Computed properties of Pb7Se2Te5 (C2/m)

The starting structure is that of PbTe (Fm-3m), with 2/7 of the Te replaced by Se in one ordered arrangement.

PBEsol: plane-wave DFT (our DFT code), gave the structure
HSE06: hybrid DFT (our DFT code), at the PBEsol geometry
MACE-MPA-0: machine-learned potential, relaxed for itself
r2SCAN: meta-GGA DFT (GPAW), at the PBEsol geometry

Computing times, on virtual CPUs of a shared AMD EPYC server
Method | k-points | One run
PBEsol (our DFT code) | 7×7×2 | 65 s on 2 CPUs
r2SCAN (GPAW) | 7×7×2 | not given
CAM-B3LYP (VASP) | 4×4×1 | not given
HSE06 (our DFT code) | 7×7×2 | 70 s on 12 CPUs
MACE-MPA-0 | n/a | under 1 s on 1 CPU
One run is the wall time to compute the 14-atom cell from scratch, at fixed geometry with those k-points, plus any analysis of its bands, orbitals and charges, which differs between methods.

Spin-orbit coupling is left out of the properties listed below, though the crystal holds Pb and Te.

The crystal is monoclinic, C2/m (No. 12), with a = 14.894 Å, b = 4.487 Å, c = 13.453 Å, β = 95.9°. Its sites are Se 4i (0.0711, 0, 0.2903); Te 4i (0.3527, 0, 0.4273), 2b (0, 1/2, 0), 4i (0.7931, 0, 0.1408); Pb 4i (0.4380, 0, 0.2201), 4i (0.1432, 0, 0.0796), 4i (0.2940, 0, 0.6483), 2c (0, 0, 1/2).

The polar vibrations of monochalcogenides of Ge, Sn or Pb are sensitive to the pseudopotential, the basis and, with a narrow gap or none, the k-mesh. Under one functional, two programs can differ on them by tens of cm⁻¹, and even on whether the cell is stable, so a difference between methods needn't come from the functional. At 0 K, PBEsol finds no imaginary vibration at the zone centre.

Property | Method and value
Band gap (eV) | PBEsol gives 0.51, HSE06 gives 0.96, r2SCAN gives 0.82
Formation energy (eV/atom) | PBEsol gives −0.411, MACE-MPA-0 gives −0.465
Volume per atom (Å³) | PBEsol gives 31.94, MACE-MPA-0 gives 33.90
Bulk modulus (GPa) | PBEsol gives 47, MACE-MPA-0 gives 39
Shear modulus (GPa) | PBEsol gives 27, MACE-MPA-0 gives 21
Debye temperature from elasticity (K) | PBEsol gives 189, MACE-MPA-0 gives 167

In PBEsol the gap is nearly direct; the valence edge is mainly Te p and Pb s; the conduction edge is mainly Pb p. CAM-B3LYP typically makes a semiconductor's gap 2.5 eV too wide. The hybrid CAM-B3LYP in the program VASP disagrees on the band gap, giving 3.28 eV.